Relaxed structures: Zr2VSe6

One point defect at a time was put into a sheet of Zr2VSe6: Zr-on-V antisite; V-on-Zr antisite. The perfect cell has 36 atoms. Its lattice was held, and the atoms relaxed.

A sheet of Zr2VSe6, spin-polarized, relaxed in r2SCAN:
36
Lattice="12.8004 0 0 -6.4002 11.0855 0 0 0 16.1782" pbc="T T F"
Se 2.033 0 6.538
Se 8.433 0 6.538
Se -1.016 1.76 6.538
Se 5.384 1.76 6.538
Se 2.184 3.782 6.538
Se 8.584 3.782 6.538
Se -1.167 5.543 6.538
Se 5.233 5.543 6.538
Se -4.217 7.303 6.538
Se 2.184 7.303 6.538
Se -1.016 9.325 6.538
Se 5.384 9.325 6.538
V 0 0 8.089
V 6.4 0 8.089
Zr 3.2 1.848 8.089
Zr 9.6 1.848 8.089
Zr 0 3.695 8.089
Zr 6.4 3.695 8.089
V -3.2 5.543 8.089
V 3.2 5.543 8.089
Zr 0 7.39 8.089
Zr 6.4 7.39 8.089
Zr -3.2 9.238 8.089
Zr 3.2 9.238 8.089
Se 4.367 0 9.64
Se 10.768 0 9.64
Se 1.016 1.76 9.64
Se 7.417 1.76 9.64
Se -2.184 3.782 9.64
Se 4.217 3.782 9.64
Se 1.167 5.543 9.64
Se 7.567 5.543 9.64
Se -2.184 7.303 9.64
Se 4.217 7.303 9.64
Se -5.384 9.325 9.64
Se 1.016 9.325 9.64

A neutral Zr-on-V antisite in a sheet of Zr2VSe6, 36-atom cell, spin-polarized, relaxed in r2SCAN:
36
Lattice="12.8004 0 0 -6.4002 11.0855 0 0 0 16.1782" pbc="T T F"
Se 2.152 0 6.485
Se 8.442 0 6.531
Se 5.409 1.765 6.534
Se -1.076 1.864 6.485
Se 2.179 3.774 6.531
Se 8.568 3.802 6.534
Se 5.224 5.519 6.534
Se -1.176 5.567 6.534
Se -4.221 7.311 6.531
Se 2.167 7.283 6.534
Se 5.324 9.222 6.485
Se -0.991 9.321 6.534
Zr 0 0 8.089
V 6.4 0 8.089
Zr 3.231 1.866 8.089
Zr 9.569 1.866 8.089
Zr 0 3.731 8.089
Zr 6.4 3.695 8.089
V -3.2 5.543 8.089
V 3.2 5.543 8.089
Zr 0 7.39 8.089
Zr 6.4 7.354 8.089
Zr -3.169 9.22 8.089
Zr 3.169 9.22 8.089
Se 4.358 0 9.647
Se 7.391 1.765 9.645
Se -2.179 3.774 9.647
Se 4.233 3.802 9.645
Se 7.577 5.519 9.645
Se 1.176 5.567 9.645
Se -2.167 7.283 9.645
Se 4.221 7.311 9.647
Se 0.991 9.321 9.645
Se 10.649 0 9.693
Se 1.076 1.864 9.693
Se -5.324 9.222 9.693

A neutral Zr-on-V antisite in a sheet of Zr2VSe6, 36-atom cell, spin-polarized, relaxed in PBEsol:
36
Lattice="12.453 0 0 -6.2265 10.7846 0 0 0 16.1782" pbc="T T F"
Se 2.099 0 6.454
Se 8.188 0 6.507
Se 5.263 1.71 6.497
Se -1.05 1.818 6.454
Se 2.132 3.693 6.507
Se 8.341 3.703 6.497
Se -1.151 5.413 6.497
Se 5.076 5.372 6.497
Se -4.094 7.091 6.507
Se 2.114 7.081 6.497
Se 5.177 8.966 6.454
Se -0.963 9.075 6.497
Zr 0 0 8.089
V 6.226 0 8.089
Zr 3.153 1.821 8.089
Zr 9.3 1.821 8.089
Zr 0 3.641 8.089
Zr 6.226 3.595 8.089
V -3.113 5.392 8.089
V 3.113 5.392 8.089
Zr 6.226 7.144 8.089
Zr 0 7.19 8.089
Zr -3.073 8.964 8.089
Zr 3.073 8.964 8.089
Se 4.265 0 9.671
Se 10.354 0 9.724
Se 7.19 1.71 9.681
Se 1.05 1.818 9.724
Se -2.132 3.693 9.671
Se 4.112 3.703 9.681
Se 1.151 5.413 9.681
Se 7.377 5.372 9.681
Se -2.114 7.081 9.681
Se 4.094 7.091 9.671
Se -5.177 8.966 9.724
Se 0.963 9.075 9.681

A neutral V-on-Zr antisite in a sheet of Zr2VSe6, 36-atom cell, spin-polarized, relaxed in r2SCAN:
36
Lattice="12.8004 0 0 -6.4002 11.0855 0 0 0 16.1782" pbc="T T F"
Se 2.046 0.019 6.529
Se 8.458 0.026 6.54
Se 5.349 1.769 6.54
Se 8.594 3.761 6.529
Se 5.225 5.532 6.549
Se -4.203 7.301 6.549
Se 2.16 7.305 6.529
Se -1.006 9.291 6.54
Se 5.379 9.337 6.549
Se -0.922 1.857 6.578
Se 2.053 3.816 6.578
Se -1.131 5.412 6.578
V 6.4 0 8.089
V 0 0.116 8.089
Zr 3.182 1.858 8.089
Zr 9.618 1.858 8.089
V 0 3.695 8.089
Zr 6.4 3.717 8.089
V -3.1 5.485 8.089
V 3.1 5.485 8.089
Zr 0 7.369 8.089
Zr 6.4 7.39 8.089
Zr -3.219 9.227 8.089
Zr 3.219 9.227 8.089
Se 4.343 0.026 9.638
Se 10.754 0.019 9.649
Se 7.452 1.769 9.638
Se 0.922 1.857 9.6
Se -2.053 3.816 9.6
Se 4.206 3.761 9.649
Se 1.131 5.412 9.6
Se 7.576 5.532 9.63
Se -2.16 7.305 9.649
Se 4.203 7.301 9.63
Se -5.379 9.337 9.63
Se 1.006 9.291 9.638

A neutral V-on-Zr antisite in a sheet of Zr2VSe6, 36-atom cell, spin-polarized, relaxed in PBEsol:
36
Lattice="12.453 0 0 -6.2265 10.7846 0 0 0 16.1782" pbc="T T F"
Se 1.965 0.022 6.505
Se 8.207 0.029 6.514
Se 5.211 1.701 6.514
Se -0.899 1.822 6.546
Se 1.985 3.703 6.546
Se 8.376 3.679 6.505
Se -1.086 5.26 6.546
Se 5.064 5.377 6.524
Se -4.076 7.089 6.524
Se 2.111 7.083 6.505
Se -0.965 9.055 6.514
Se 5.238 9.103 6.524
V 6.226 0 8.089
V 0 0.127 8.089
Zr 3.084 1.814 8.089
Zr 9.369 1.814 8.089
V 0 3.595 8.089
Zr 6.226 3.606 8.089
V -3.004 5.329 8.089
V 3.004 5.329 8.089
Zr 0 7.156 8.089
Zr 6.226 7.19 8.089
Zr -3.123 8.981 8.089
Zr 3.123 8.981 8.089
Se 0.899 1.822 9.633
Se -1.985 3.703 9.633
Se 1.086 5.26 9.633
Se 4.246 0.029 9.664
Se 10.488 0.022 9.673
Se 7.242 1.701 9.664
Se 4.077 3.679 9.673
Se 7.389 5.377 9.654
Se -2.111 7.083 9.673
Se 4.076 7.089 9.654
Se -5.238 9.103 9.654
Se 0.965 9.055 9.664
